Crystal record: Ca2GaIO6 (R3)

Ca2GaIO6 was derived from Sr2TlIO6 (R3) by replacing Sr by Ca, then replacing Tl by Ga.

Structure relaxed by HSE06 in our DFT code. Also run on that structure: LAK (VASP). Relaxed separately: r2SCAN (our DFT code) and the machine-learned potential SevenNet-0.

Computing times, on virtual CPUs of a shared AMD EPYC server
Method | k-points | One run
HSE06 (our DFT code) | 5×5×5 | 88 s on 2 CPUs
r2SCAN (our DFT code) | 5×5×5 | 46 s on 1 CPU
LAK (VASP) | 5×5×5 | not given
LC-ωPBE (our DFT code) | 3×3×3 | 74 s on 1 CPU
SevenNet-0 | n/a | under 1 s on 1 CPU
One run is the wall time to compute the 10-atom cell from scratch, at fixed geometry with those k-points, plus any analysis of its bands, orbitals and charges, which differs between methods. Semilocal runs correct the energies, forces and stresses of LC-ωPBE (our DFT code) for a coarse k-mesh, and a single run's time leaves them out.

Spin-orbit coupling is left out of the properties listed below, though the crystal holds I. The formation energy's elemental references include the I2 molecule.

{"space_group": "R3 (No. 146, hexagonal axes)", "abc_angstrom": [5.64, 5.64, 16.384], "angles": [90, 90, 120], "sites": [["O", "9b", 0.0549, 0.3656, 0.1344], ["O", "9b", 0.6408, 0.0062, 0.2969], ["Ca", "3a", 0, 0, 0.2353], ["Ca", "3a", 0, 0, 0.7212], ["I", "3a", 0, 0, 0.5186], ["Ga", "3a", 0, 0, 0.9712]]}

Ca has 6 O at 2.28 to 2.54 Å; Ga has 3 O at 1.78 Å; I has 3 O at 1.84 Å.

At 0 K, HSE06 finds no imaginary vibration at the zone centre.

Property | HSE06 | r2SCAN | SevenNet-0 | LAK
Band gap (eV) | 4.49 | 3.46 | n/a | 3.66
Formation energy (eV/atom) | −1.778 | −1.942 | −1.864 | n/a
Volume per atom (Å³) | 15.04 | 14.82 | 15.32 | n/a
Bulk modulus (GPa) | n/a | n/a | 54 | n/a
Harmonic-mean electron mass (m_e) | n/a | 0.900 | n/a | 0.925
Harmonic-mean hole mass (m_e) | n/a | 3.31 | n/a | 3.28

In HSE06 the gap is indirect. LC-ωPBE typically makes a semiconductor's gap 4.5 eV too wide. The hybrid LC-ωPBE in our DFT code disagrees on the band gap, giving 9.89 eV.